Crystal record: Hf2TiV2Se10 (P-3m1)

The starting structure is that of HfSe2 (P-3m1), with 2/5 of the Hf replaced by V and 1/5 of the Hf replaced by Ti in one ordered arrangement.

Method
The geometry is from rVV10 (VASP, 500 eV cutoff) under symmetry constraints. Single-point runs followed with the hybrid HISS (our DFT code).

Computing times, on virtual CPUs of a shared AMD EPYC server
Method | k-points | One run
rVV10 (VASP) | 9×9×1 | not given
r2SCAN+rVV10 (VASP) | 9×9×1 | not given
HISS (our DFT code) | 5×5×1 | 65 s on 6 CPUs
HSE06 (our DFT code) | 9×9×1 | 65 s on 16 CPUs
PBEsol+DMFT (w2dynamics) | 10×10×1 | not given
One run is the wall time to compute the 15-atom cell from scratch, at fixed geometry with those k-points, plus any analysis of its bands, orbitals and charges, which differs between methods. DMFT's k-points and times are for primitive cells, which can have fewer atoms, and one run covers its bands and all the iterations of its loop.

The anisotropy is the energy with the spins across an axis, as a mean over such directions, less that with them along it. Here that axis is the crystal's main axis of symmetry. It is the spin-orbit part alone, with no dipolar or shape energy, for a perfectly ordered crystal at 0 K, from the magnetic force theorem on a finer k-mesh than the one listed (in the first method, 20×20×2). In tests on 17 metals, PBEsol gave the measured sign for 16, but came within a factor of two for only 10. A semiconductor whose gap it closes can get the wrong sign, as MnTe did. HISS is a doubly range-separated hybrid on PBE, with exact exchange only at middle range. Bulk Hf2TiV2Se10 was computed with parallel spins. At its relaxed geometry under rVV10, one antiparallel start ends within 15 meV per magnetic atom, so the true order is left open. The geometry comes from the rVV10 functional, which tends to make lattice constants too large, by up to about 3%.

Structure
data_Hf2TiV2Se10
_symmetry_space_group_name_H-M 'P-3m1'
_symmetry_Int_Tables_number 164
_cell_length_a 3.647
_cell_length_b 3.647
_cell_length_c 30.271
_cell_angle_alpha 90
_cell_angle_beta 90
_cell_angle_gamma 120
loop_
_atom_site_label
_atom_site_fract_x
_atom_site_fract_y
_atom_site_fract_z
Ti1 0 0 0
V1 0 0 0.4041
Se1 0.6667 0.3333 0.1492
Se2 0.3333 0.6667 0.0505
Se3 0.6667 0.3333 0.3557
Se4 0.3333 0.6667 0.2585
Se5 0.3333 0.6667 0.4529
Hf1 0 0 0.2038

Stability
At 0 K, rVV10 in our DFT code finds no imaginary vibration at the zone centre.

Properties
Property | rVV10 | HISS
Formation energy (eV/atom) | −0.946 | n/a
Spin moment per atom (μB) | 0.15 | 0.20
Volume per atom (Å³) | 23.25 | n/a
Magnetocrystalline anisotropy (positive for an easy axis), in meV/atom | −0.072 | n/a

It has no band gap in rVV10. LDA in our DFT code disagrees on the volume per atom, giving 20.30 Å³. r2SCAN+rVV10 in the program VASP disagrees on the formation energy, giving −1.186 eV/atom. r2SCAN-L in the program VASP has no result, as it failed a test of convergence. Dynamical mean-field theory (PBEsol+DMFT in w2dynamics; U = 3.7 eV and J = 0.57 eV on Ti d; U = 4.9 eV and J = 0.64 eV on V d; a static U of 3 eV on Se p) describes the paramagnet at 600 K. Such results depend on U and J, and some true Mott insulators stay metals. The paramagnet is a metal whose quasiparticles are damped, so its mass enhancement is rough. It has a mass enhancement of 2.0 and unscreened d moments of up to 1.2 μB.